Relaxed structures: CeNi2SiGe

Shear strain was applied to CeNi2SiGe between [001] and [110]. The strain is the decrease of the right angle between them, in hundredths of a radian. Only the atoms relaxed in the strained cells.

CeNi2SiGe (I4mm), +1.12% shear strain between [001] and [110], relaxed in PBE (VASP):
{"group": "Cm", "cell": {"a": 5.781, "b": 5.781, "c": 5.599, "beta": 120.44}, "sites": [["Ce", "2a", 0.4975, 0.5, 0.9954], ["Ge", "2a", 0.1229, 0.5, 0.2502], ["Ni", "4b", 0.0051, 0.2453, 0.51], ["Si", "2a", 0.3695, 0, 0.7343]]}

CeNi2SiGe (I4mm), +2.25% shear strain between [001] and [110], relaxed in PBE (VASP):
{"group": "Cm", "cell": {"a": 5.782, "b": 5.781, "c": 5.571, "beta": 119.96}, "sites": [["Ce", "2a", 0.4973, 0.5, 0.9954], ["Ge", "2a", 0.1209, 0.5, 0.2504], ["Ni", "4b", 0.0051, 0.2411, 0.51], ["Si", "2a", 0.3715, 0, 0.7341]]}

CeNi2SiGe (I4mm), +3.38% shear strain between [001] and [110], relaxed in PBE (VASP):
{"group": "Cm", "cell": {"a": 5.782, "b": 5.781, "c": 5.544, "beta": 119.48}, "sites": [["Ce", "2a", 0.4972, 0.5, 0.9955], ["Ge", "2a", 0.1196, 0.5, 0.2506], ["Ni", "4b", 0.0051, 0.2379, 0.51], ["Si", "2a", 0.3729, 0, 0.7338]]}
